Relaxed structures: InGaTe2

Biaxial strain was applied to InGaTe2 in the (0001) plane. Positive strain is tensile. Indices refer to the conventional cell of the ordered crystal (P-6m2). The atoms and the rest of the lattice relaxed, so that the only stress is the imposed one.

InGaTe2 (P-6m2), -0.8% biaxial strain in the (0001) plane, relaxed in PBE+D3(BJ) (GPAW):
{"group": "P-6m2", "cell": {"a": 4.149, "c": 17.19}, "sites": [["Ga", "2g", 0, 0, 0.4287], ["In", "2i", "2/3", "1/3", 0.0805], ["Te", "2g", 0, 0, 0.1669], ["Te", "2i", "2/3", "1/3", 0.3562]]}

InGaTe2 (P-6m2), +0.8% biaxial strain in the (0001) plane, relaxed in PBE+D3(BJ) (GPAW):
{"group": "P-6m2", "cell": {"a": 4.215, "c": 17.035}, "sites": [["Ga", "2g", 0, 0, 0.4279], ["In", "2i", "2/3", "1/3", 0.0814], ["Te", "2g", 0, 0, 0.1665], ["Te", "2i", "2/3", "1/3", 0.3567]]}

InGaTe2 (P-6m2), +1.6% biaxial strain in the (0001) plane, relaxed in PBE+D3(BJ) (GPAW):
{"group": "P-6m2", "cell": {"a": 4.249, "c": 16.955}, "sites": [["Ga", "2g", 0, 0, 0.4275], ["In", "2i", "2/3", "1/3", 0.0819], ["Te", "2g", 0, 0, 0.1662], ["Te", "2i", "2/3", "1/3", 0.3569]]}

InGaTe2 (P-6m2), +1.6% biaxial strain in the (0001) plane, other dimensions held, relaxed in PBE+D3(BJ) (GPAW):
{"group": "P-6m2", "cell": {"a": 4.249, "c": 17.114}, "sites": [["Ga", "2g", 0, 0, 0.4281], ["In", "2i", "2/3", "1/3", 0.0813], ["Te", "2g", 0, 0, 0.1651], ["Te", "2i", "2/3", "1/3", 0.3579]]}
